Relaxed structures from a DFT study of interstitial P in MgF2 (P42/mnm)

They can include metastable forms and reference structures, such as a clean host or a free molecule. Learned potentials proposed many of the starting structures, and made any amorphous part.

A periodic cell (F128Mg64P, charge +3), relaxed in r2SCAN:
193
Lattice="-9.2388 -9.2388 0 9.2388 -9.2388 0 0 -9.2388 12.1788" pbc="T T T"
Mg 0.029 -18.428 0.003
F 3.268 -15.226 0.048
F -3.251 -12.412 0.007
F 6.005 -12.417 0.005
F -1.412 -10.597 0.011
F 3.221 -10.624 0.004
Mg -4.642 -9.227 0.013
Mg 0.013 -13.861 0.065
Mg 4.642 -13.813 0.056
F -0.906 -17.537 1.503
Mg -2.314 -16.156 1.51
F 0.924 -14.763 1.535
F -3.679 -14.74 1.486
F -5.545 -12.932 1.483
F -0.926 -12.942 1.54
F 3.695 -12.934 1.542
Mg -6.936 -11.528 1.505
Mg -2.3 -11.511 1.522
Mg 2.304 -11.53 1.521
Mg 6.942 -11.512 1.502
F -8.312 -10.101 1.51
F -3.701 -10.111 1.515
F 0.926 -10.104 1.516
F 5.539 -10.113 1.511
F -5.552 -8.321 1.512
F -0.907 -8.299 1.521
F 3.684 -8.321 1.514
Mg -2.314 -6.918 1.519
Mg 2.309 -6.918 1.47
F -3.68 -5.503 1.54
F 0.923 -5.522 1.49
F -0.922 -3.702 1.484
Mg 2.311 -16.159 1.554
Mg -0.021 -18.445 3.036
F -1.396 -15.265 3.033
Mg -4.597 -13.811 2.969
Mg 4.622 -13.849 3.048
F -7.847 -12.456 3.032
F -3.236 -12.413 3.02
F 1.368 -12.435 3.032
F 5.989 -12.414 3.017
F -6.016 -10.621 3.02
F 7.829 -10.597 3.014
Mg -4.621 -9.221 3.037
Mg 0.027 -9.192 3.022
Mg 4.596 -9.228 3.013
F -3.202 -7.837 3.04
F 3.267 -5.983 2.975
Mg 0.013 -4.622 2.96
F 1.372 -17.055 3.057
F -3.279 -17.035 3.052
F 3.233 -15.259 3.055
Mg -0.01 -13.853 3.05
F -1.371 -10.6 3.066
F 3.221 -10.632 3.056
F 1.419 -7.766 3.087
F -1.35 -6.041 3.053
F 8.291 -12.897 4.395
F 0.893 -19.375 4.544
Mg -2.341 -16.134 4.525
F -3.694 -14.697 4.536
F -5.584 -12.943 4.497
Mg 2.303 -11.589 4.535
Mg -6.938 -11.501 4.522
Mg -2.329 -11.546 4.521
Mg 6.905 -11.512 4.505
F 5.558 -10.096 4.546
Mg -2.311 -6.931 4.538
Mg 2.442 -6.814 4.482
F -1.009 -17.593 4.605
F 3.705 -17.561 4.565
Mg 2.306 -16.157 4.571
F 5.553 -14.757 4.566
F 0.91 -14.747 4.567
F -0.947 -12.956 4.561
F 3.704 -12.956 4.567
F -3.697 -10.125 4.559
F 0.972 -10.099 4.566
F 3.649 -8.357 4.624
F -0.835 -8.304 4.648
F 0.943 -5.512 4.666
Mg 9.106 -13.631 5.904
F -5.766 -15.337 6.041
F -1.41 -15.277 6.041
Mg -4.631 -13.7 5.984
Mg -0.074 -9.459 6.033
F 1.387 -21.686 6.08
F -1.361 -19.954 6.075
Mg 0.007 -18.498 6.068
Mg 4.616 -18.467 6.075
F 1.364 -17.069 6.084
F 3.216 -15.257 6.093
F 7.844 -15.184 6.06
Mg -0.013 -13.852 6.069
Mg 4.61 -13.857 6.071
F 6.056 -12.465 6.065
F -3.256 -12.411 6.058
F 1.334 -12.422 6.081
F -6.003 -10.663 6.068
F -1.437 -10.724 6.093
F 3.208 -10.72 6.075
Mg 4.599 -9.399 6.052
F -3.179 -7.835 6.086
F -3.464 -16.926 6.271
F 1.307 -7.658 6.409
F -0.833 -22.254 7.603
Mg -2.295 -20.814 7.602
Mg 2.32 -20.749 7.601
F -3.67 -19.41 7.6
F 0.909 -19.392 7.602
F -5.626 -17.822 7.6
F -0.952 -17.642 7.603
F 3.709 -17.564 7.6
Mg 2.295 -16.166 7.602
Mg -4.919 -16.119 7.602
Mg -2.106 -16.13 7.603
Mg 6.842 -16.129 7.604
F -7.602 -14.815 7.6
F 0.864 -14.773 7.602
F -3.671 -14.671 7.6
F 5.533 -14.73 7.602
F -5.545 -12.971 7.602
F -0.983 -13.002 7.602
F 3.712 -12.953 7.602
Mg -2.37 -11.588 7.602
Mg 2.298 -11.608 7.601
F -3.705 -10.138 7.599
F 0.925 -10.123 7.601
F -0.903 -8.438 7.602
P 0.613 -6.792 7.605
F -7.922 -16.899 8.794
F -3.467 -16.927 8.928
F -3.182 -21.705 9.139
F 1.384 -21.686 9.123
F -1.362 -19.955 9.131
F 3.235 -19.903 9.134
Mg -4.639 -18.638 9.149
Mg 0.005 -18.499 9.136
Mg 4.615 -18.468 9.126
F 1.365 -17.072 9.119
F 6.058 -17.076 9.117
F 3.215 -15.253 9.111
Mg -0.013 -13.851 9.135
Mg 4.61 -13.856 9.133
F -3.256 -12.412 9.146
F 1.336 -12.423 9.123
F -1.437 -10.723 9.111
F 3.211 -10.723 9.128
F -5.766 -15.337 9.162
F -1.412 -15.276 9.164
F 7.834 -15.18 9.151
Mg -4.631 -13.7 9.22
Mg -0.074 -9.458 9.17
Mg -0.136 -22.872 9.301
F 0.942 -23.992 10.534
F 5.539 -19.366 10.642
F -5.587 -17.598 10.579
F -1.007 -17.591 10.603
F 3.704 -17.562 10.637
F 8.404 -17.542 10.556
Mg 2.304 -16.157 10.632
F 5.551 -14.755 10.639
F 0.906 -14.75 10.636
F -0.945 -12.953 10.642
F 3.702 -12.955 10.637
F 0.972 -10.096 10.636
F 3.652 -22.185 10.707
Mg -2.338 -20.748 10.698
Mg 2.299 -20.742 10.68
F 0.891 -19.376 10.659
F -3.684 -19.333 10.656
Mg 6.922 -16.171 10.668
Mg -6.797 -16.055 10.719
Mg -2.337 -16.13 10.684
F -3.693 -14.697 10.667
Mg 2.303 -11.586 10.668
Mg -2.329 -11.544 10.683
F -0.95 -22.134 10.811
F 1.421 -26.241 12.115
F -6.016 -19.871 12.149
F 1.37 -17.055 12.148
F 3.231 -15.256 12.147
F -1.368 -10.598 12.137
F -1.349 -24.519 12.153
F 1.393 -21.698 12.173
Mg 4.615 -18.462 12.168
Mg -0.021 -18.448 12.169
F 6.035 -17.078 12.168
F -3.275 -17.036 12.152
F -1.396 -15.264 12.176
Mg -0.008 -13.852 12.153
Mg 4.621 -13.847 12.157
F 1.369 -12.434 12.17

A periodic cell (F128Mg64P, charge +5), relaxed in r2SCAN:
193
Lattice="-9.2388 -9.2388 0 9.2388 -9.2388 0 0 -9.2388 12.1788" pbc="T T T"
F -1.306 -15.232 0.016
F 1.683 -12.625 0.008
F -3.235 -12.473 0.003
Mg -0.044 -11.963 0.008
F -1.473 -10.677 0.001
F -6.096 -10.592 0.005
Mg -4.552 -9.297 0.001
Mg 4.632 -9.235 0
Mg 0.015 -9.105 -0.001
F -3.165 -7.912 0.001
F 6.082 -7.798 0.027
F -6.073 -6.08 0
F 3.211 -5.979 0.008
Mg -4.544 -4.679 0.001
Mg -0.038 -4.663 0.002
Mg 4.537 -4.55 0.015
F 1.275 -2.969 0.011
F -0.685 -17.111 1.13
F 0.714 -15.266 1.119
F 0.773 -10.453 1.324
F -3.78 -14.7 1.507
F 3.824 -12.997 1.53
F -0.876 -12.861 1.506
Mg 2.501 -11.586 1.539
Mg 6.839 -11.567 1.548
F -3.773 -10.202 1.549
F 5.471 -10.164 1.514
F -5.487 -8.406 1.506
F -0.86 -8.354 1.525
F 3.774 -8.254 1.545
Mg -2.292 -6.965 1.528
Mg 2.32 -6.908 1.524
F -3.752 -5.636 1.532
F 0.911 -5.498 1.499
F -0.848 -3.581 1.48
F -5.521 -12.92 1.551
Mg -2.466 -11.586 1.604
Mg -6.794 -11.527 1.649
Mg 2.623 -16.186 1.669
Mg -2.614 -16.125 1.671
F -8.252 -10.105 1.663
F -1.393 -15.254 2.939
F 1.446 -12.569 2.928
F 1.42 -17.047 2.98
F -1.441 -10.671 3.026
F 3.185 -10.611 3.031
F 7.848 -10.526 2.96
Mg -0.014 -9.296 3.038
F -3.193 -7.875 3.027
F 1.429 -7.93 2.974
F -1.408 -5.988 3.004
F 3.186 -6.01 3.043
Mg 0.005 -4.593 3.041
F -3.154 -17.168 3.1
F 3.199 -15.179 3.125
Mg -4.667 -13.864 3.109
Mg 4.694 -13.867 3.091
Mg -0.104 -13.741 3.124
F -3.235 -12.514 3.102
F 6.071 -12.474 3.064
F -7.807 -12.437 3.062
F -5.996 -10.618 3.147
Mg 4.598 -9.252 3.077
Mg -4.582 -9.249 3.106
Mg 0.127 -18.548 3.232
F -3.699 -14.825 4.544
F 0.832 -14.787 4.507
F 3.747 -12.941 4.55
F 8.361 -12.896 4.545
Mg 2.32 -11.592 4.543
F 0.881 -10.23 4.504
F -0.891 -8.339 4.519
Mg -2.288 -6.943 4.543
Mg 2.284 -6.944 4.545
F 0.883 -5.551 4.542
F -0.84 -17.542 4.574
F 3.695 -17.532 4.554
Mg -2.291 -16.197 4.639
Mg 2.283 -16.14 4.642
F 5.543 -14.809 4.578
F -5.518 -12.96 4.604
F -0.939 -12.916 4.626
Mg -2.341 -11.539 4.62
Mg 6.944 -11.52 4.574
F -3.718 -10.159 4.596
F 5.514 -10.165 4.559
F 3.715 -8.304 4.56
F 0.951 -19.435 4.691
Mg -6.905 -11.594 4.659
F 1.416 -12.515 6.042
F 3.209 -10.633 6.035
Mg 0.012 -9.249 6.015
F 3.206 -19.884 6.146
F -1.408 -19.837 6.083
Mg 4.6 -18.478 6.099
F -3.193 -17.115 6.121
F 1.398 -17.09 6.124
F -1.384 -15.264 6.108
F -6.056 -15.24 6.067
F 3.194 -15.245 6.128
Mg -4.602 -13.888 6.101
Mg 0 -13.872 6.128
Mg 4.638 -13.882 6.082
F -7.827 -12.528 6.145
F -3.2 -12.492 6.113
F 6.031 -12.476 6.063
F -1.41 -10.602 6.101
Mg 4.598 -9.23 6.081
F -3.197 -7.872 6.061
F 1.394 -7.849 6.061
F -1.399 -6.015 6.062
Mg -0.011 -4.629 6.063
Mg 0.016 -18.487 6.172
Mg 6.962 -16.186 7.537
Mg -6.968 -16.141 7.548
Mg 2.333 -11.58 7.527
F 0.95 -10.191 7.498
F -0.96 -22.171 7.573
Mg -2.341 -20.768 7.562
Mg 2.313 -20.848 7.642
F -3.723 -19.394 7.582
F 3.714 -17.559 7.621
F -5.547 -17.531 7.627
Mg -2.278 -16.178 7.633
Mg 2.295 -16.192 7.648
F -3.688 -14.806 7.603
F -5.488 -12.945 7.634
F -0.873 -12.906 7.642
F 3.719 -12.943 7.57
Mg -2.294 -11.536 7.601
F -3.738 -10.204 7.604
F -0.824 -8.293 7.606
F 0.886 -19.476 7.677
F -0.872 -17.572 7.672
F -8.445 -14.81 7.694
F 0.895 -14.797 7.651
F 5.534 -14.819 7.651
F 6.085 -17.241 8.994
F 3.24 -10.617 9.045
Mg 0.123 -9.312 8.962
Mg -0.161 -23.022 9.085
F -3.235 -21.741 9.082
Mg -4.585 -18.484 9.074
Mg 0.002 -18.543 9.15
Mg 4.579 -18.537 9.085
F -3.19 -17.114 9.142
F -6.039 -15.18 9.052
F 3.197 -15.231 9.139
Mg -4.543 -13.871 9.088
Mg 0.011 -13.836 9.147
Mg 4.561 -13.827 9.071
F -3.168 -12.477 9.12
F 1.437 -12.442 9.118
F 1.416 -21.835 9.25
F -1.439 -19.905 9.157
F 3.16 -19.867 9.159
F 1.457 -17.186 9.23
F -7.82 -17.053 9.208
F -1.401 -15.23 9.178
F -1.4 -10.529 9.209
F 7.739 -15.293 9.291
Mg -6.613 -16.182 10.508
Mg 6.444 -16.21 10.484
Mg 2.436 -11.532 10.543
F 0.963 -10.139 10.533
F 3.817 -22.254 10.646
Mg 2.479 -20.854 10.633
Mg -2.466 -20.817 10.582
F -3.775 -19.437 10.632
F 3.914 -17.381 10.617
Mg -2.292 -16.209 10.649
F -3.755 -14.879 10.648
F 3.709 -12.916 10.65
Mg -2.392 -11.566 10.627
F -0.886 -22.098 10.692
F 5.497 -19.372 10.653
F -5.483 -17.642 10.678
F -0.86 -17.597 10.65
Mg 2.335 -16.132 10.656
F 0.921 -14.733 10.688
F 5.439 -14.675 10.678
F -0.848 -12.825 10.703
F 0.763 -19.703 10.855
F 0.687 -24.497 11.027
F 8.547 -17.111 11.045
F 1.311 -26.38 12.163
P -0.007 -25.408 12.164
F 3.259 -19.83 12.163
F 7.659 -19.785 12.177
F 1.506 -17.146 12.165
F -1.42 -15.276 12.177
F -3.153 -12.529 12.175
Mg 0.268 -10.533 12.177

A periodic cell (F128Mg64P, charge +5), relaxed in r2SCAN:
193
Lattice="-9.2388 -9.2388 0 9.2388 -9.2388 0 0 -9.2388 12.1788" pbc="T T T"
F 1.306 -17.131 0
F 1.681 -12.626 0.002
F -3.223 -12.477 0.001
Mg -0.042 -11.958 0.001
F -1.473 -10.671 0.002
F -6.007 -10.635 0.001
F 3.204 -10.595 0.003
F 7.571 -10.488 0.001
Mg -4.523 -9.312 0.002
Mg 4.587 -9.206 0.001
Mg -0.018 -9.099 0.002
F -3.15 -7.913 0.002
F 1.443 -7.853 0.003
F -6.073 -6.084 0.003
F -1.432 -6.017 0.002
F 3.163 -5.961 0.002
Mg 0.034 -4.773 0.001
Mg -4.574 -4.667 0.002
Mg 4.534 -4.561 0.002
F -3.19 -3.278 0.002
F 1.483 -3.201 0.001
Mg 0.057 -1.91 0.001
F -0.694 -17.09 1.137
F 0.699 -15.257 1.14
F 0.757 -10.443 1.331
F -0.745 -3.433 1.335
F -3.778 -14.71 1.497
F 3.827 -12.967 1.535
F -0.87 -12.856 1.501
Mg 2.47 -11.593 1.547
Mg 6.78 -11.518 1.546
F -8.358 -10.252 1.501
F 5.427 -10.14 1.534
F -5.451 -8.403 1.498
F -0.876 -8.342 1.544
F 3.789 -8.236 1.525
Mg -2.308 -6.955 1.54
Mg 2.32 -6.917 1.541
F -3.776 -5.635 1.524
F 0.888 -5.531 1.544
F -5.483 -12.911 1.562
Mg -2.455 -11.597 1.613
Mg -6.772 -11.512 1.614
F -3.748 -10.202 1.563
Mg 2.628 -16.205 1.659
Mg -2.619 -16.148 1.658
F 1.441 -17.101 2.942
F -1.433 -15.247 2.94
F 1.429 -12.562 2.956
F 6.095 -12.502 3.043
F -7.79 -12.44 3.039
F -1.439 -10.667 3.039
F 3.155 -10.609 3.043
F 7.819 -10.548 2.956
F -3.187 -7.861 3.046
F 1.43 -7.933 2.992
F 3.198 -6.01 3.046
F -1.421 -5.936 2.991
Mg 0.139 -18.601 3.122
F -3.179 -17.17 3.114
F 3.19 -15.18 3.112
Mg -4.655 -13.866 3.109
Mg 4.688 -13.868 3.09
Mg -0.13 -13.748 3.122
F -3.214 -12.523 3.118
F -6.015 -10.585 3.119
Mg -0.018 -9.291 3.06
Mg -4.572 -9.244 3.11
Mg 4.562 -9.242 3.09
Mg 0.026 -4.575 3.056
F -0.821 -17.555 4.496
F 0.831 -14.792 4.496
F 3.745 -12.936 4.547
F 8.372 -12.884 4.536
F 0.876 -10.221 4.537
F 5.502 -10.173 4.548
F -0.883 -8.321 4.542
F 0.891 -5.547 4.539
F 0.939 -19.438 4.635
F 3.705 -17.525 4.555
Mg -2.268 -16.196 4.624
Mg 2.278 -16.15 4.624
F -3.695 -14.82 4.555
F 5.541 -14.805 4.577
F -5.509 -12.948 4.599
F -0.93 -12.909 4.634
Mg -6.896 -11.578 4.633
Mg 2.311 -11.586 4.565
Mg -2.333 -11.531 4.633
Mg 6.937 -11.522 4.566
F -3.718 -10.158 4.601
F 3.707 -8.302 4.577
Mg -2.277 -6.925 4.556
Mg 2.286 -6.941 4.555
F 3.214 -19.868 6.127
F -1.417 -19.832 6.063
Mg 0.004 -18.482 6.121
Mg 4.612 -18.465 6.101
F -3.174 -17.113 6.107
F 1.386 -17.086 6.103
F -1.376 -15.26 6.103
F -6.056 -15.232 6.075
F 3.183 -15.232 6.108
Mg -4.603 -13.88 6.101
Mg 0.006 -13.864 6.122
Mg 4.636 -13.879 6.081
F -7.811 -12.514 6.12
F -3.204 -12.479 6.128
F 1.426 -12.514 6.062
F 6.035 -12.479 6.054
F -1.417 -10.594 6.12
F 3.213 -10.629 6.054
Mg 0.003 -9.243 6.062
Mg 4.611 -9.227 6.081
F -3.174 -7.873 6.075
F 1.386 -7.848 6.079
F -1.376 -6.02 6.079
Mg 0.007 -4.625 6.06
F -0.929 -22.145 7.546
Mg -2.334 -20.77 7.55
Mg 2.342 -11.577 7.549
F 0.939 -10.198 7.547
Mg 2.314 -20.823 7.617
F 0.877 -19.459 7.646
F -3.721 -19.399 7.582
F -0.883 -17.56 7.641
F -5.533 -17.525 7.627
F 3.709 -17.54 7.606
Mg -6.961 -16.151 7.559
Mg -2.277 -16.165 7.627
Mg 2.286 -16.18 7.627
Mg 6.97 -16.196 7.558
F -3.698 -14.805 7.605
F 0.891 -14.786 7.643
F 5.543 -14.82 7.627
F -5.493 -12.935 7.635
F -0.869 -12.887 7.646
F 3.729 -12.947 7.584
Mg -2.303 -11.522 7.617
F -3.734 -10.17 7.635
F -8.407 -14.791 7.686
F -0.822 -8.316 7.687
Mg -0.126 -22.982 9.058
F -3.214 -21.762 9.064
F -1.438 -19.906 9.143
F 3.158 -19.847 9.139
Mg -4.573 -18.482 9.072
Mg -0.018 -18.529 9.122
Mg 4.563 -18.478 9.094
F 6.062 -17.166 9.074
F -3.187 -17.1 9.136
F -6.05 -15.179 9.07
F 3.198 -15.248 9.137
Mg -4.552 -13.867 9.093
Mg 4.584 -13.866 9.072
Mg 0.024 -13.814 9.126
F -3.145 -12.502 9.14
F 1.447 -12.44 9.142
F 3.221 -10.583 9.064
Mg 0.139 -9.362 9.061
F 1.432 -21.798 9.225
F 1.429 -17.171 9.191
F -7.795 -17.103 9.24
F -1.421 -15.177 9.192
F 7.809 -15.243 9.238
F -1.419 -10.549 9.226
Mg -6.611 -16.204 10.523
Mg 6.628 -16.138 10.523
F 3.827 -22.206 10.649
Mg -2.455 -20.836 10.569
Mg 2.472 -20.829 10.636
F -3.748 -19.441 10.619
F 5.424 -19.382 10.648
F -0.875 -17.58 10.639
Mg -2.308 -16.194 10.643
Mg 2.319 -16.155 10.642
F 0.888 -14.769 10.637
F 3.756 -12.911 10.62
Mg -2.459 -11.518 10.636
Mg 2.467 -11.513 10.567
F -0.868 -22.094 10.68
F -5.45 -17.64 10.686
F 3.783 -17.48 10.658
F -3.777 -14.874 10.659
F 5.462 -14.707 10.684
F 0.881 -10.252 10.681
F -0.745 -12.673 10.846
F 0.757 -19.682 10.852
F 0.704 -24.499 11.035
F 8.55 -17.093 11.037
P 0.006 -25.412 12.177
F -1.298 -24.458 12.172
F 6.085 -17.028 12.177

A periodic cell (F128Mg64P, charge -2, atomic moments summing to 0.5 μB), relaxed in r2SCAN:
193
Lattice="-9.2388 -9.2388 0 9.2388 -9.2388 0 0 -9.2388 12.1788" pbc="T T T"
F -1.505 -15.193 0
F 3.258 -15.196 0.005
Mg 0.161 -14.098 0.003
F 6.009 -12.465 0.007
F -1.385 -10.612 0
F 3.193 -10.645 0.003
Mg 4.599 -9.255 0
Mg 9.14 -9.347 0.031
P -6.928 -9.238 0.001
Mg 0.019 -9.224 0
F 6.003 -7.865 -0.001
F -3.092 -7.835 0.01
F 3.201 -5.983 0.004
Mg -4.601 -4.613 0
Mg -0.018 -4.627 0
F 0.854 -16.086 0.061
Mg -6.925 -11.494 1.441
F -0.982 -17.585 1.542
Mg -2.354 -16.126 1.506
Mg 2.29 -16.123 1.491
F -3.759 -14.745 1.512
F -0.875 -12.958 1.516
F 3.725 -12.931 1.537
Mg -2.283 -11.573 1.504
Mg 2.283 -11.58 1.531
F 0.912 -10.15 1.52
F 5.49 -10.167 1.531
F -3.668 -10.12 1.517
F -0.866 -8.308 1.534
F 3.707 -8.326 1.523
Mg -2.281 -6.918 1.547
Mg 2.331 -6.903 1.528
F 0.889 -5.552 1.533
F -3.676 -5.515 1.537
F -0.949 -3.732 1.535
Mg 6.919 -11.548 1.553
F -5.698 -13.107 1.735
F -5.248 -7.992 1.732
F 1.104 -14.523 1.761
F -8.731 -10.515 1.752
F 1.381 -17.094 3.027
F -1.408 -15.232 3.04
Mg 4.611 -13.872 3.044
F -3.217 -12.467 3.043
F -6.02 -10.6 3.032
F 3.216 -10.625 3.045
Mg -4.584 -9.214 3.043
Mg 0.012 -9.244 3.049
Mg 4.613 -9.235 3.048
F 1.408 -7.85 3.049
Mg 0.016 -4.598 3.042
Mg -0.062 -18.493 3.06
F -3.239 -17.062 3.054
F 3.204 -15.208 3.112
Mg -4.618 -13.901 3.077
Mg -0.022 -13.784 3.089
F -7.819 -12.503 3.093
F 6.005 -12.482 3.066
F 1.36 -12.355 3.121
F -1.389 -10.643 3.051
F 7.667 -10.571 3.133
F -3.092 -7.88 3.102
F 3.241 -6.094 3.108
F -1.381 -5.999 3.068
Mg 2.29 -16.17 4.539
Mg -6.921 -11.546 4.527
F 0.886 -19.399 4.58
F -0.912 -17.548 4.585
F 3.723 -17.549 4.579
Mg -2.299 -16.157 4.553
F -3.701 -14.777 4.598
F 0.886 -14.759 4.599
F 5.538 -14.779 4.571
F -5.514 -12.951 4.601
F -0.928 -12.923 4.611
F 3.726 -12.925 4.574
F 8.32 -12.937 4.572
Mg 6.886 -11.564 4.597
Mg -2.33 -11.543 4.558
Mg 2.332 -11.517 4.59
F -3.715 -10.152 4.571
F 5.478 -10.168 4.594
F 0.924 -10.127 4.59
F -0.872 -8.318 4.588
F 3.699 -8.343 4.585
Mg 2.294 -6.951 4.593
Mg -2.276 -6.921 4.585
F 0.899 -5.548 4.573
F -1.424 -19.873 6.105
Mg -4.619 -18.464 6.098
Mg -0.002 -18.491 6.08
Mg 4.615 -18.468 6.075
F -3.197 -17.082 6.075
F 1.398 -17.092 6.061
F -6.027 -15.265 6.102
F 3.201 -15.264 6.08
F 7.849 -15.252 6.099
F -1.396 -15.235 6.072
Mg -4.631 -13.868 6.105
Mg 4.606 -13.878 6.072
Mg -9.228 -13.848 6.074
Mg 0.013 -13.839 6.106
F -7.831 -12.451 6.077
F -3.23 -12.465 6.079
F 1.418 -12.453 6.099
F 6.013 -12.482 6.107
F -6.024 -10.627 6.06
F -1.424 -10.627 6.081
F 3.221 -10.625 6.117
Mg 0.003 -9.248 6.103
F -3.196 -7.851 6.097
F 1.403 -7.851 6.118
F -0.92 -22.179 7.58
Mg -2.322 -20.798 7.626
Mg 2.325 -20.765 7.586
F -3.708 -19.407 7.593
F 0.919 -19.374 7.594
F -5.506 -17.557 7.598
F 3.694 -17.59 7.588
F -0.86 -17.549 7.585
Mg -2.267 -16.152 7.582
Mg 2.287 -16.2 7.588
Mg 6.949 -16.173 7.62
F -8.345 -14.766 7.578
F -3.701 -14.779 7.607
F 0.893 -14.793 7.604
F 5.548 -14.792 7.568
F 3.734 -12.957 7.58
F -5.52 -12.93 7.606
F -0.919 -12.939 7.608
Mg -2.344 -11.558 7.593
Mg 2.329 -11.547 7.639
F -3.75 -10.161 7.589
F 0.897 -10.167 7.598
F -0.904 -8.325 7.607
Mg -6.937 -16.171 7.651
F -3.049 -17.145 9.046
Mg -0.002 -23.053 9.101
F -3.213 -21.722 9.139
F 1.376 -21.622 9.069
F -1.382 -19.893 9.124
F 3.209 -19.867 9.129
Mg -4.558 -18.463 9.118
Mg 0.006 -18.482 9.13
Mg 4.606 -18.474 9.129
F -7.838 -17.118 9.146
F 1.402 -17.091 9.134
F 6.007 -17.073 9.126
F 3.259 -15.361 9.057
F -6.037 -15.217 9.085
F -1.386 -15.236 9.113
F 7.836 -15.248 9.135
Mg -4.636 -13.881 9.137
Mg 4.64 -13.932 9.089
Mg 0.008 -13.846 9.134
F -3.239 -12.481 9.11
F 1.416 -12.51 9.066
F -1.529 -10.598 9.076
Mg -0.035 -9.265 9.135
F 3.239 -10.623 9.151
F 1.08 -23.846 10.442
F -5.126 -17.204 10.427
F 3.515 -13.194 10.418
F 0.63 -10.486 10.445
F 3.73 -22.166 10.646
Mg 2.288 -20.814 10.65
F -3.638 -19.37 10.635
F 5.484 -19.41 10.644
F -0.872 -17.551 10.648
Mg -2.3 -16.17 10.626
Mg 2.336 -16.137 10.647
F 0.894 -14.787 10.641
F -3.671 -14.747 10.644
F -0.943 -12.964 10.642
Mg -2.339 -11.562 10.632
F -0.861 -22.209 10.666
Mg -2.266 -20.828 10.673
F 0.91 -19.391 10.656
F 3.706 -17.567 10.657
F 8.287 -17.597 10.659
Mg -6.933 -16.222 10.737
Mg 6.901 -16.143 10.673
F 5.495 -14.757 10.662
Mg 2.33 -11.594 10.687
F -5.471 -20.868 12.116
Mg -4.524 -18.372 12.146
Mg -4.78 -22.857 12.175
F -3.115 -21.762 12.178
F 1.418 -21.734 12.174
F 7.712 -19.884 12.168
F 1.424 -17.071 12.176
F -1.39 -15.254 12.172
F 1.363 -12.523 12.173
